Relaxed structures: WMoSe3Te

A uniaxial stress strained WMoSe3Te along [1-100]. Positive strain is tensile. The atoms and the rest of the lattice relaxed, so that the only stress is the imposed one.

WMoSe3Te (P3m1), -0.75% uniaxial strain along [1-100], relaxed in PBE+D3(BJ) (VASP):
{"group": "Cm", "cell": {"a": 5.731, "b": 3.338, "c": 12.995, "beta": 90.01}, "sites": [["Mo", "2a", 0.3335, 0, 0.7536], ["Se", "2a", 0.1674, 0.5, 0.626], ["Se", "2a", 0.1675, 0.5, 0.8815], ["Se", "2a", 0.3324, 0, 0.1122], ["Te", "2a", 0.3326, 0, 0.387], ["W", "2a", 0.1666, 0.5, 0.2397]]}

WMoSe3Te (P3m1), -2.25% uniaxial strain along [1-100], relaxed in PBE+D3(BJ) (VASP):
{"group": "Cm", "cell": {"a": 5.644, "b": 3.349, "c": 13.026, "beta": 90.02}, "sites": [["Mo", "2a", 0.3336, 0, 0.7536], ["Se", "2a", 0.1688, 0.5, 0.6258], ["Se", "2a", 0.169, 0.5, 0.8817], ["Se", "2a", 0.3308, 0, 0.1119], ["Te", "2a", 0.3312, 0, 0.3873], ["W", "2a", 0.1666, 0.5, 0.2397]]}

WMoSe3Te (P3m1), -2.25% uniaxial strain along [1-100], other dimensions held, relaxed in PBE+D3(BJ) (VASP):
{"group": "Cm", "cell": {"a": 5.644, "b": 3.334, "c": 12.979, "beta": 90.0}, "sites": [["Mo", "2a", 0.3336, 0, 0.2463], ["Se", "2a", 0.1685, 0.5, 0.1177], ["Se", "2a", 0.1685, 0.5, 0.3747], ["Se", "2a", 0.3313, 0, 0.8888], ["Te", "2a", 0.3315, 0, 0.6121], ["W", "2a", 0.1666, 0.5, 0.7604]]}
